Relaxed structures: ZrMo2N3

Films of ZrMo2N3 with (010) faces were cut to different thicknesses. Each has the bulk's composition, and bare surfaces. Indices refer to the conventional cell of the ordered crystal (Cmc21). On the hexagonal axes of the simpler crystal in which Zr and Mo aren't told apart, (010) is of the type {10-10}. The in-plane lattice was held at the bulk's, and all atoms relaxed.

ZrMo2N3 (Cmc21), relaxed in PBEsol (VASP):
{"group": "Cmc2_1", "cell": {"a": 2.94, "b": 14.986, "c": 5.738}, "sites": [["Mo", "4a", 0, 0.1599, 0.5009], ["Mo", "4a", 0, 0.4947, 0.9986], ["N", "4a", 0, 0.051, 0.7505], ["N", "4a", 0, 0.2806, 0.2464], ["N", "4a", 0, 0.3897, 0.7532], ["Zr", "4a", 0, 0.1673, 0.0003]]}

The (010) surface of ZrMo2N3 (Cmc21), 7.5 Å film, relaxed in r2SCAN (VASP):
12
Lattice="5.7574 0 0 0 2.9722 0 0 0 19.5762" pbc="T T F"
N 4.425 0 6.689
Zr 2.985 1.486 7.135
Mo 5.705 1.486 7.516
N 1.428 0 7.993
N 4.22 1.486 9.011
Mo 5.706 0 9.712
Mo 2.827 0 9.864
N 1.341 1.486 10.565
N 4.307 0 11.583
Mo 2.826 1.486 12.061
Zr 0.107 1.486 12.441
N 1.546 0 12.887

The (010) surface of ZrMo2N3 (Cmc21), 7.5 Å film, relaxed in PBEsol (VASP):
12
Lattice="5.7384 0 0 0 2.9405 0 0 0 19.5762" pbc="T T F"
N 4.425 0 6.72
Zr 2.956 1.47 7.188
Mo 5.676 1.47 7.521
N 1.407 0 8.034
N 4.235 1.47 9.027
Mo 5.691 0 9.743
Mo 2.821 0 9.833
N 1.365 1.47 10.549
N 4.276 0 11.542
Mo 2.807 1.47 12.055
Zr 0.087 1.47 12.388
N 1.555 0 12.856

The (010) surface of ZrMo2N3 (Cmc21), 15.0 Å film, relaxed in r2SCAN (VASP):
24
Lattice="5.7574 0 0 0 2.9722 0 0 0 27.0694" pbc="T T F"
N 4.437 0 6.657
Zr 2.999 1.486 7.132
Mo 5.707 1.486 7.49
N 1.438 0 7.938
N 4.234 1.486 8.983
Mo 0.006 0 9.682
Mo 2.855 0 9.841
N 1.408 1.486 10.531
N 4.3 0 11.41
Mo 2.86 1.486 12.155
Zr 5.74 1.486 12.307
N 1.439 0 13.062
N 4.318 1.486 14.008
Zr 2.861 0 14.762
Mo 5.739 0 14.914
N 1.421 1.486 15.66
N 4.286 0 16.538
Mo 5.734 1.486 17.228
Mo 2.885 1.486 17.387
N 1.356 0 18.086
N 4.317 1.486 19.132
Mo 2.828 0 19.579
Zr 0.121 0 19.937
N 1.558 1.486 20.413

The (010) surface of ZrMo2N3 (Cmc21), 15.0 Å film, relaxed in PBEsol (VASP):
24
Lattice="5.7384 0 0 0 2.9405 0 0 0 27.0694" pbc="T T F"
N 4.441 0 6.72
Zr 2.975 1.47 7.208
Mo 5.688 1.47 7.531
N 1.422 0 8.027
N 4.245 1.47 9.033
Mo 0.004 0 9.739
Mo 2.844 0 9.845
N 1.42 1.47 10.558
N 4.258 0 11.427
Mo 2.846 1.47 12.187
Zr 5.716 1.47 12.304
N 1.442 0 13.067
N 4.311 1.47 14.002
Zr 2.847 0 14.765
Mo 5.715 0 14.882
N 1.389 1.47 15.642
N 4.289 0 16.512
Mo 5.713 1.47 17.224
Mo 2.873 1.47 17.331
N 1.376 0 18.036
N 4.291 1.47 19.043
Mo 2.819 0 19.538
Zr 0.106 0 19.862
N 1.572 1.47 20.349

The (010) surface of ZrMo2N3 (Cmc21), 22.5 Å film, relaxed in r2SCAN (VASP):
36
Lattice="5.7574 0 0 0 2.9722 0 0 0 34.5625" pbc="T T F"
N 4.448 0 6.609
Zr 3.009 1.486 7.09
Mo 5.715 1.486 7.449
N 1.442 0 7.873
N 4.24 1.486 8.938
Mo 0.011 0 9.645
Mo 2.861 0 9.793
N 1.412 1.486 10.485
N 4.301 0 11.364
Mo 2.863 1.486 12.11
Zr 5.744 1.486 12.259
N 1.438 0 13.023
N 4.321 1.486 13.961
Zr 2.868 0 14.726
Mo 5.744 0 14.88
N 1.438 1.486 15.608
N 4.282 0 16.507
Mo 5.756 1.486 17.178
Mo 2.878 1.486 17.385
N 1.403 0 18.056
N 4.317 1.486 18.955
Mo 2.866 0 19.683
Zr 5.747 0 19.837
N 1.442 1.486 20.601
N 4.317 0 21.539
Zr 2.865 1.486 22.304
Mo 5.741 1.486 22.452
N 1.422 0 23.199
N 4.29 1.486 24.078
Mo 5.74 0 24.77
Mo 2.89 0 24.917
N 1.361 1.486 25.624
N 4.321 0 26.69
Mo 2.836 1.486 27.113
Zr 0.13 1.486 27.473
N 1.569 0 27.953

The (010) surface of ZrMo2N3 (Cmc21), 22.5 Å film, relaxed in PBEsol (VASP):
36
Lattice="5.7384 0 0 0 2.9405 0 0 0 34.5625" pbc="T T F"
N 4.452 0 6.716
Zr 2.986 1.47 7.204
Mo 5.697 1.47 7.532
N 1.428 0 8.014
N 4.252 1.47 9.031
Mo 0.011 0 9.74
Mo 2.85 0 9.841
N 1.425 1.47 10.555
N 4.262 0 11.425
Mo 2.85 1.47 12.184
Zr 5.721 1.47 12.299
N 1.444 0 13.07
N 4.314 1.47 13.995
Zr 2.853 0 14.768
Mo 5.72 0 14.884
N 1.404 1.47 15.629
N 4.284 0 16.519
Mo 5.734 1.47 17.204
Mo 2.865 1.47 17.358
N 1.415 0 18.044
N 4.273 1.47 18.934
Mo 2.851 0 19.678
Zr 5.722 0 19.794
N 1.445 1.47 20.568
N 4.313 0 21.493
Zr 2.852 1.47 22.264
Mo 5.719 1.47 22.379
N 1.393 0 23.137
N 4.294 1.47 24.008
Mo 5.719 0 24.722
Mo 2.88 0 24.822
N 1.383 1.47 25.532
N 4.297 0 26.548
Mo 2.828 1.47 27.03
Zr 0.117 1.47 27.358
N 1.583 0 27.846
